Relaxed structures: Hf3RuRh2

Hydrostatic pressure was applied to Hf3RuRh2. The atoms and the lattice relaxed at each pressure.

Hf3RuRh2 (P4/mmm), relaxed in r2SCAN (VASP):
{"group": "P4/mmm", "cell": {"a": 3.261, "c": 9.587}, "sites": [["Hf", "1a", 0, 0, 0], ["Hf", "2g", 0, 0, 0.3335], ["Rh", "2h", 0.5, 0.5, 0.1655], ["Ru", "1d", 0.5, 0.5, 0.5]]}

Hf3RuRh2 (P4/mmm), at 4 GPa, relaxed in r2SCAN (VASP):
{"group": "P4/mmm", "cell": {"a": 3.243, "c": 9.509}, "sites": [["Hf", "1a", 0, 0, 0], ["Hf", "2g", 0, 0, 0.3334], ["Rh", "2h", 0.5, 0.5, 0.1655], ["Ru", "1d", 0.5, 0.5, 0.5]]}

Hf3RuRh2 (P4/mmm), at 4 GPa, relaxed in PBEsol (VASP):
{"group": "P4/mmm", "cell": {"a": 3.214, "c": 9.504}, "sites": [["Hf", "1a", 0, 0, 0], ["Hf", "2g", 0, 0, 0.334], ["Rh", "2h", 0.5, 0.5, 0.166], ["Ru", "1d", 0.5, 0.5, 0.5]]}

Hf3RuRh2 (P4/mmm), at 8 GPa, relaxed in r2SCAN (VASP):
{"group": "P4/mmm", "cell": {"a": 3.227, "c": 9.436}, "sites": [["Hf", "1a", 0, 0, 0], ["Hf", "2g", 0, 0, 0.3333], ["Rh", "2h", 0.5, 0.5, 0.1655], ["Ru", "1d", 0.5, 0.5, 0.5]]}

Hf3RuRh2 (P4/mmm), at 8 GPa, relaxed in PBEsol (VASP):
{"group": "P4/mmm", "cell": {"a": 3.199, "c": 9.426}, "sites": [["Hf", "1a", 0, 0, 0], ["Hf", "2g", 0, 0, 0.3338], ["Rh", "2h", 0.5, 0.5, 0.166], ["Ru", "1d", 0.5, 0.5, 0.5]]}

Hf3RuRh2 (P4/mmm), at 12 GPa, relaxed in r2SCAN (VASP):
{"group": "P4/mmm", "cell": {"a": 3.211, "c": 9.37}, "sites": [["Hf", "1a", 0, 0, 0], ["Hf", "2g", 0, 0, 0.3332], ["Rh", "2h", 0.5, 0.5, 0.1655], ["Ru", "1d", 0.5, 0.5, 0.5]]}

Hf3RuRh2 (P4/mmm), at 12 GPa, relaxed in PBEsol (VASP):
{"group": "P4/mmm", "cell": {"a": 3.185, "c": 9.356}, "sites": [["Hf", "1a", 0, 0, 0], ["Hf", "2g", 0, 0, 0.3338], ["Rh", "2h", 0.5, 0.5, 0.1659], ["Ru", "1d", 0.5, 0.5, 0.5]]}

Hf3RuRh2 (P4/mmm), at 16 GPa, relaxed in r2SCAN (VASP):
{"group": "P4/mmm", "cell": {"a": 3.197, "c": 9.31}, "sites": [["Hf", "1a", 0, 0, 0], ["Hf", "2g", 0, 0, 0.3332], ["Rh", "2h", 0.5, 0.5, 0.1655], ["Ru", "1d", 0.5, 0.5, 0.5]]}

Hf3RuRh2 (P4/mmm), at 16 GPa, relaxed in PBEsol (VASP):
{"group": "P4/mmm", "cell": {"a": 3.172, "c": 9.286}, "sites": [["Hf", "1a", 0, 0, 0], ["Hf", "2g", 0, 0, 0.3337], ["Rh", "2h", 0.5, 0.5, 0.1659], ["Ru", "1d", 0.5, 0.5, 0.5]]}
